Relaxed structures: HfZrN2

In HfZrN2, one N atom in 18 was replaced by C or O. All runs used one cell of 36 atoms, in which the atoms and the lattice relaxed.

C substituting for N in HfZrN2 (P-6m2), 1 in 18, relaxed in PBE (VASP):
{"group": "R3m", "cell": {"a": 9.53, "c": 16.419}, "sites": [["C", "3a", 0, 0, 0.7788], ["Hf", "9b", 0.2219, 0.4438, 0.5268], ["Hf", "9b", 0.2219, 0.111, 0.1942], ["Hf", "9b", 0.2222, 0.4444, 0.1945], ["N", "3a", 0, 0, 0.1128], ["N", "3a", 0, 0, 0.2764], ["N", "3a", 0, 0, 0.4455], ["N", "3a", 0, 0, 0.6086], ["N", "3a", 0, 0, 0.9445], ["N", "18c", 0.0015, 0.3334, 0.1125], ["N", "18c", 0.0017, 0.335, 0.9431], ["Zr", "9b", 0.1106, 0.5553, 0.3621], ["Zr", "9b", 0.1109, 0.2218, 0.3614], ["Zr", "9b", 0.1111, 0.5556, 0.6944]]}

O substituting for N in HfZrN2 (P-6m2), 1 in 18, relaxed in PBE (VASP):
{"group": "R3m", "cell": {"a": 9.508, "c": 16.435}, "sites": [["Hf", "9b", 0.2207, 0.4415, 0.5298], ["Hf", "9b", 0.2219, 0.111, 0.5275], ["Hf", "9b", 0.2221, 0.4442, 0.8611], ["N", "3a", 0, 0, 0.1123], ["N", "3a", 0, 0, 0.2764], ["N", "3a", 0, 0, 0.446], ["N", "3a", 0, 0, 0.6112], ["N", "3a", 0, 0, 0.941], ["N", "18c", 0.0001, 0.3319, 0.7791], ["N", "18c", 0.0006, 0.3334, 0.6098], ["O", "3a", 0, 0, 0.7793], ["Zr", "9b", 0.1085, 0.5543, 0.3593], ["Zr", "9b", 0.1107, 0.5554, 0.0277], ["Zr", "9b", 0.111, 0.222, 0.028]]}
